Orthorhombic PtCo6CuAl8 from first principles

PtCo6CuAl8 was modelled from PtNi6CuAl8 (Pmmm; itself made from PtNi3Al4 by substitution) by replacing Ni by Co.

The geometry is from LDA (VASP, 500 eV cutoff) under symmetry constraints. Values from the machine-learned potential SevenNet-l3i5 follow a separate relaxation.

Computing times, on virtual CPUs of a shared server
Method | k-points | One run
LDA (VASP) | 11×5×3 | 4.5 min on 2 CPUs
SevenNet-l3i5 | n/a | 1.3 s on 1 CPU
One run is the wall time to compute the 16-atom cell from scratch, at fixed geometry with those k-points, plus any analysis of its bands, orbitals and charges, which differs between methods.

The density of states is a broadened average over interpolated bands, and can be 20% or more from the value at the Fermi level itself. The properties listed below are for a state with no moment on Co.

data_PtCo6CuAl8
_symmetry_space_group_name_H-M 'Pmmm'
_symmetry_Int_Tables_number 47
_cell_length_a 2.79
_cell_length_b 5.573
_cell_length_c 11.918
_cell_angle_alpha 90
_cell_angle_beta 90
_cell_angle_gamma 90
loop_
_atom_site_label
_atom_site_fract_x
_atom_site_fract_y
_atom_site_fract_z
Al1 0 0.2534 0.1433
Al2 0 0.2496 0.3812
Co1 0.5 0.5 0.2616
Co2 0.5 0.5 0.5
Co3 0.5 0 0.2615
Co4 0.5 0 0.5
Cu1 0.5 0.5 0
Pt1 0.5 0 0

Property | Method and value
Formation energy (eV/atom) | LDA gives −0.666, SevenNet-l3i5 gives −0.645
Volume per atom (Å³) | LDA gives 11.58, SevenNet-l3i5 gives 12.23
Bulk modulus (GPa) | SevenNet-l3i5 gives 178
Density of states within 0.4 eV of E_F (states/eV per atom) | LDA gives 0.44

It has no band gap in LDA, and the states at the Fermi level are mainly Co d.

At 0 K, SevenNet-l3i5 finds no imaginary vibration in a supercell of 32 atoms.